Relaxed structures from a DFT study of Sn on Pb's site in PbZrO3 (Pbam)

They can include metastable forms and reference structures, such as a clean host or a free molecule. Learned potentials proposed many of the starting structures, and made any amorphous part.

A periodic cell (48 O, 15 Pb, 1 Sn and 16 Zr atoms, charge +1, net moment 1 μB), relaxed in DD-RSH-CAM:
80
Lattice="-5.9157 0 8.2202 5.9157 0 8.2202 0 11.8259 0" pbc="T T T"
O 0.307 2.719 1.617
O -0.139 8.967 1.745
Zr 1.451 4.473 2.019
O -0.03 5.84 2.116
Zr -1.375 7.336 2.05
O -0.051 11.824 2.431
O -1.294 1.838 4.101
O 1.627 4.128 4.077
O -1.641 7.688 4.094
O 1.302 10.052 4.102
Pb 1.101 1.457 4.2
Pb -1.858 4.332 4.151
Pb 1.902 7.403 4.172
Pb -1.101 10.303 4.202
O -0.032 11.821 5.823
O 2.922 5.948 5.872
O -2.993 5.959 5.857
O -2.966 0.025 5.996
O 2.893 0.04 6.019
O -0.017 5.891 6.049
Zr 4.329 1.402 6.105
Zr 1.421 4.468 6.14
Zr -4.39 10.415 6.144
Zr -1.573 1.45 6.172
Zr -1.41 7.341 6.155
Zr 1.541 10.354 6.17
O 0.242 2.794 6.323
O 3.205 3.096 6.322
O -2.684 3.16 6.289
O 2.773 8.745 6.345
O -0.208 9.007 6.317
O -3.134 8.822 6.433
O 4.725 1.15 8.218
O -1.214 1.328 8.218
Sn -5.088 1.51 8.218
Pb 1.131 1.652 8.216
Pb -1.76 4.311 8.217
Pb 4.094 4.321 8.216
O 1.752 4.579 8.218
O -4.052 4.701 8.217
O -1.721 7.184 8.217
O 4.142 7.159 8.217
Pb -4.081 7.502 8.219
Pb 1.853 7.505 8.219
Pb -1.172 10.158 8.22
Pb 4.734 10.169 8.218
O 1.188 10.527 8.216
O -4.81 10.965 8.217
O -3.131 8.824 9.999
O 0.244 2.792 10.114
O 3.208 3.1 10.116
O -2.681 3.163 10.146
O 2.777 8.748 10.086
O -0.206 9.005 10.114
Zr -1.573 1.449 10.262
Zr 4.328 1.4 10.329
Zr 1.42 4.47 10.294
Zr -1.411 7.342 10.281
Zr -4.39 10.414 10.291
Zr 1.54 10.352 10.264
O -2.969 0.028 10.44
O 2.89 0.041 10.413
O -0.021 5.888 10.385
O -2.995 5.96 10.577
O 2.92 5.951 10.564
O -0.033 11.821 10.612
Pb 1.101 1.462 12.23
Pb -1.101 10.305 12.239
O -1.294 1.839 12.334
Pb -1.856 4.337 12.276
Pb 1.901 7.4 12.274
O -1.64 7.687 12.341
O 1.302 10.052 12.332
O 1.626 4.129 12.356
O -0.052 11.823 14.001
O -0.027 5.842 14.318
Zr 1.452 4.472 14.414
Zr -1.374 7.335 14.384
O -0.14 8.967 14.688
O 0.306 2.719 14.818

A periodic cell (48 O, 15 Pb, 1 Sn and 16 Zr atoms), relaxed in DD-RSH-CAM:
80
Lattice="-5.9157 0 8.2202 5.9157 0 8.2202 0 11.8259 0" pbc="T T T"
O 0.205 2.843 1.734
O -0.215 8.99 1.894
Zr 1.413 4.496 2.05
O -0.01 5.904 2.145
Zr -1.414 7.341 2.063
O 0.007 0 2.374
O -1.275 1.798 4.093
O 1.621 4.123 4.095
Pb 1.879 7.462 4.106
O -1.661 7.69 4.109
O 1.309 10.038 4.112
Pb -1.083 10.271 4.126
Pb 1.083 1.503 4.17
Pb -1.882 4.356 4.155
O 0.014 0.014 5.844
O -2.967 5.92 5.849
O 2.939 5.917 5.865
O -2.909 11.786 5.993
O 2.96 0.002 6.056
Zr 4.367 1.424 6.146
Zr 1.41 4.48 6.149
O -0.023 5.893 6.06
Zr -1.563 1.435 6.163
Zr -1.414 7.344 6.162
Zr -4.362 10.414 6.154
Zr 1.551 10.386 6.158
O 0.216 2.812 6.332
O -2.709 3.125 6.265
O 3.158 3.065 6.345
O -3.165 8.738 6.319
O 2.744 8.736 6.34
O -0.214 9.006 6.329
O -1.203 1.321 8.217
O 4.769 1.273 8.219
Pb 1.134 1.661 8.216
Sn -4.946 1.758 8.217
Pb -1.815 4.276 8.216
Pb 4.075 4.277 8.216
O -4.108 4.601 8.217
O 1.74 4.588 8.218
O -1.762 7.231 8.217
O 4.156 7.235 8.217
Pb -4.104 7.628 8.218
Pb 1.837 7.551 8.219
Pb 4.803 10.149 8.219
Pb -1.128 10.172 8.218
O -4.692 10.394 8.217
O 1.191 10.511 8.216
O 0.22 2.809 10.105
O 3.162 3.07 10.092
O -3.16 8.743 10.11
O 2.75 8.742 10.092
O -0.211 9.004 10.103
O -2.705 3.129 10.172
Zr -1.563 1.433 10.27
Zr 4.365 1.423 10.288
Zr 1.408 4.483 10.285
Zr -1.417 7.346 10.274
Zr -4.362 10.412 10.282
Zr 1.551 10.384 10.275
O 2.954 0.006 10.378
O -0.031 5.888 10.374
O -2.913 11.79 10.443
O 0.011 0.013 10.591
O -2.972 5.923 10.586
O 2.936 5.92 10.569
Pb 1.084 1.504 12.257
O -1.275 1.798 12.34
O 1.621 4.123 12.338
Pb -1.879 4.357 12.267
Pb 1.878 7.459 12.344
O -1.661 7.691 12.326
O 1.309 10.04 12.322
Pb -1.085 10.27 12.316
O 0.01 0.001 14.06
O -0.003 5.91 14.29
Zr 1.414 4.495 14.383
Zr -1.412 7.339 14.372
O -0.218 8.993 14.537
O 0.202 2.846 14.705

A periodic cell (48 O, 15 Pb, 1 Sn and 16 Zr atoms, charge -1, net moment 1 μB), relaxed in DD-RSH-CAM:
80
Lattice="-5.9157 0 8.2202 5.9157 0 8.2202 0 11.8259 0" pbc="T T T"
O 0.181 2.847 1.726
O -0.176 8.971 1.78
Zr 1.409 4.492 2.042
Zr -1.416 7.34 2.048
O 0.016 5.919 2.106
O 0.062 0.046 2.35
O -1.273 1.779 4.104
O 1.621 4.138 4.088
Pb -1.919 4.431 4.12
O -1.575 7.615 4.089
Pb 1.828 7.615 4.075
O 1.285 10.035 4.111
Pb 1.073 1.485 4.183
Pb -1.124 10.252 4.299
O 0.041 0.011 5.845
O -2.897 5.841 5.914
O 3.011 5.818 5.907
O -2.874 11.727 5.972
Zr 4.359 1.433 6.132
Zr 1.406 4.49 6.143
O 0.008 5.926 6.125
O -3.193 8.672 6.079
O 2.975 11.804 6.074
Zr -1.579 1.428 6.163
Zr -1.44 7.33 6.151
O 2.694 8.661 6.211
O -0.268 9.057 6.235
Zr -4.416 10.419 6.193
Zr 1.564 10.376 6.183
O 0.202 2.812 6.335
O 3.127 3.033 6.314
O -2.753 3.062 6.299
O -1.213 1.315 8.217
O 4.703 1.344 8.217
Sn -4.998 1.742 8.219
Pb 1.121 1.694 8.219
Pb -1.858 4.216 8.219
Pb 4.063 4.285 8.219
O -4.136 4.533 8.217
O 1.733 4.558 8.215
O 4.084 7.16 8.217
O -1.733 7.494 8.218
Pb 1.826 7.529 8.222
Pb -4.161 7.757 8.223
O -4.077 10.103 8.22
Pb -1.233 10.13 8.219
Pb 4.702 10.261 8.217
O 1.194 10.392 8.217
O 0.195 2.818 10.09
O 3.123 3.031 10.113
O -2.753 3.061 10.131
O 2.691 8.657 10.226
O -0.27 9.058 10.198
Zr -4.411 10.421 10.247
Zr -1.575 1.43 10.274
Zr 4.358 1.433 10.303
Zr 1.407 4.486 10.292
O 0.012 5.927 10.306
Zr -1.44 7.326 10.284
Zr 1.566 10.376 10.253
O -3.192 8.671 10.357
O 2.975 11.804 10.365
O -2.896 5.841 10.517
O 3.014 5.817 10.52
O -2.867 11.725 10.46
O 0.045 0.015 10.589
Pb -1.124 10.247 12.132
Pb 1.077 1.468 12.268
O -1.277 1.785 12.33
O 1.621 4.142 12.345
Pb -1.917 4.423 12.322
O -1.576 7.618 12.345
O 1.284 10.035 12.323
Pb 1.826 7.617 12.362
O 0.068 0.056 14.07
O 0.013 5.917 14.328
Zr 1.408 4.493 14.392
Zr -1.416 7.34 14.387
O -0.174 8.967 14.647
O 0.183 2.847 14.71

A periodic cell (48 O, 15 Pb, 1 Sn and 16 Zr atoms, charge -2), relaxed in DD-RSH-CAM:
80
Lattice="-5.9157 0 8.2202 5.9157 0 8.2202 0 11.8259 0" pbc="T T T"
O 0.165 2.823 1.738
O -0.112 8.921 1.792
Zr 1.394 4.476 2.034
Zr -1.417 7.349 2.038
O 0.004 5.905 2.072
O 0.004 0.031 2.429
Pb 1.791 7.677 4.043
O -1.298 1.792 4.123
O 1.629 4.162 4.083
Pb -1.922 4.492 4.135
O -1.544 7.553 4.071
O 1.287 10.037 4.086
Pb 1.078 1.437 4.164
Pb -1.079 10.29 4.252
O 0.022 11.824 5.823
O -2.895 5.831 5.944
O 3.021 5.805 5.927
O 2.924 0.029 5.991
O -3.183 8.645 6.043
O -2.912 11.765 6.01
Zr 4.325 1.464 6.106
Zr 1.399 4.495 6.137
O 0.004 5.924 6.125
Zr -1.435 7.348 6.129
Zr -1.595 1.439 6.171
O 2.693 8.645 6.182
O -0.241 9.045 6.229
Zr 1.583 10.371 6.182
O 0.193 2.821 6.346
O 3.11 3.044 6.332
O -2.774 3.062 6.32
Zr -4.434 10.409 6.302
O -1.208 1.326 8.216
O 4.663 1.28 8.218
Sn -5.046 1.657 8.216
Pb 1.119 1.731 8.219
Pb -1.874 4.24 8.22
Pb 4.036 4.375 8.22
O -4.15 4.571 8.216
O 1.713 4.571 8.215
O 4.047 7.122 8.216
O -1.723 7.487 8.218
Pb 1.8 7.567 8.225
Pb -4.105 7.664 8.224
O -3.744 9.944 8.219
Pb -1.266 10.127 8.218
O 1.265 10.388 8.218
Pb 4.845 10.371 8.222
O 0.184 2.829 10.075
O 3.106 3.041 10.093
O -2.774 3.059 10.109
Zr -4.43 10.414 10.137
O -0.246 9.049 10.204
Zr -1.589 1.441 10.265
Zr 4.326 1.465 10.33
Zr 1.4 4.49 10.299
O 0.01 5.928 10.303
Zr -1.434 7.341 10.306
O 2.692 8.644 10.252
Zr 1.585 10.374 10.254
O -3.181 8.645 10.391
O -2.905 11.761 10.418
O 2.923 0.03 10.45
O -2.892 5.828 10.483
O 3.022 5.804 10.498
O 0.024 0.001 10.611
Pb -1.084 10.273 12.172
Pb 1.085 1.414 12.293
O -1.301 1.794 12.313
O 1.629 4.168 12.349
Pb -1.922 4.481 12.31
O 1.284 10.039 12.348
O -1.543 7.559 12.362
Pb 1.791 7.673 12.395
O 0.015 0.045 14.008
Zr 1.392 4.479 14.399
O 0 5.906 14.357
Zr -1.418 7.352 14.397
O -0.113 8.922 14.638
O 0.166 2.828 14.7

A periodic cell (48 O, 16 Pb and 16 Zr atoms), relaxed in DD-RSH-CAM:
80
Lattice="-5.9157 0 8.2202 5.9157 0 8.2202 0 11.8259 0" pbc="T T T"
O -0.183 8.974 1.842
O 0.188 2.853 1.869
Zr 1.408 4.494 2.061
Zr -1.408 7.352 2.062
O 0.026 5.937 2.163
O 0.043 0.013 2.354
O -1.292 1.768 4.113
O 1.671 4.139 4.106
Pb -1.89 4.418 4.077
Pb 1.862 7.581 4.061
O -1.666 7.656 4.105
O 1.337 10.01 4.118
Pb 1.081 1.568 4.16
Pb -1.087 10.322 4.242
O 0.029 11.817 5.825
O 3.013 5.837 5.925
O -2.901 5.856 5.918
O -2.885 11.764 6.038
O 0.025 5.933 6.076
O 2.977 11.815 6.074
Zr -1.549 1.447 6.169
Zr 4.382 1.436 6.163
Zr 1.412 4.494 6.155
Zr -1.409 7.331 6.157
Zr -4.379 10.417 6.154
Zr 1.577 10.397 6.171
O 0.218 2.808 6.307
O 3.149 3.049 6.342
O -3.201 8.699 6.261
O 2.731 8.704 6.319
O -0.242 9.034 6.274
O -2.777 3.041 6.376
O -1.168 1.302 8.22
O 4.735 1.296 8.22
Pb -4.79 1.698 8.22
Pb 1.159 1.702 8.222
Pb -1.873 4.269 8.222
Pb 4.061 4.282 8.224
O 1.721 4.543 8.219
O -4.177 4.587 8.219
O 4.146 7.244 8.219
O -1.733 7.352 8.22
Pb 1.839 7.545 8.223
Pb -4.112 7.609 8.228
Pb -1.133 10.139 8.222
Pb 4.807 10.161 8.224
O -4.665 10.471 8.219
O 1.201 10.454 8.219
O 0.213 2.812 10.126
O -2.778 3.041 10.061
O 3.145 3.046 10.089
O 2.734 8.707 10.117
O -3.199 8.702 10.175
O -0.243 9.034 10.165
Zr -1.546 1.448 10.272
Zr 4.383 1.437 10.279
Zr 1.413 4.491 10.286
Zr -1.408 7.327 10.284
Zr -4.377 10.42 10.287
Zr 1.578 10.398 10.269
O 0.027 5.932 10.362
O -2.882 11.764 10.399
O 2.98 11.813 10.365
O 3.015 5.836 10.509
O -2.903 5.859 10.513
O 0.031 11.82 10.613
Pb -1.088 10.316 12.194
Pb 1.08 1.56 12.296
O -1.292 1.771 12.327
O 1.672 4.141 12.333
O -1.667 7.658 12.333
O 1.336 10.01 12.321
Pb -1.889 4.41 12.375
Pb 1.862 7.58 12.386
O 0.046 0.018 14.081
O 0.024 5.937 14.273
Zr 1.407 4.495 14.379
Zr -1.408 7.354 14.379
O 0.191 2.852 14.567
O -0.186 8.978 14.593
